Relaxed structures: InGa3N4

In InGa3N4, every In atom was replaced by Al, As or Y. Each began in the structure of InGa3N4, and the atoms and the lattice relaxed within its symmetry.

YGa3N4 (P3m1), relaxed in PBEsol (VASP):
{"group": "P3m1", "cell": {"a": 3.308, "c": 10.856}, "sites": [["Ga", "1a", 0, 0, 0.5012], ["Ga", "1c", "2/3", "1/3", 0.2677], ["Ga", "1c", "2/3", "1/3", 0.7352], ["N", "1a", 0, 0, 0.2117], ["N", "1a", 0, 0, 0.6818], ["N", "1c", "2/3", "1/3", 0.4481], ["N", "1c", "2/3", "1/3", 0.913], ["Y", "1a", 0, 0, 0.9995]]}

AsGa3N4 (P3m1), held on the lattice of InGa3N4, relaxed in PBEsol (VASP):
{"group": "P3m1", "cell": {"a": 3.263, "c": 10.713}, "sites": [["As", "1a", 0, 0, 0.9955], ["Ga", "1a", 0, 0, 0.4978], ["Ga", "1c", "2/3", "1/3", 0.2657], ["Ga", "1c", "2/3", "1/3", 0.7307], ["N", "1a", 0, 0, 0.2205], ["N", "1a", 0, 0, 0.6825], ["N", "1c", "2/3", "1/3", 0.4505], ["N", "1c", "2/3", "1/3", 0.915]]}
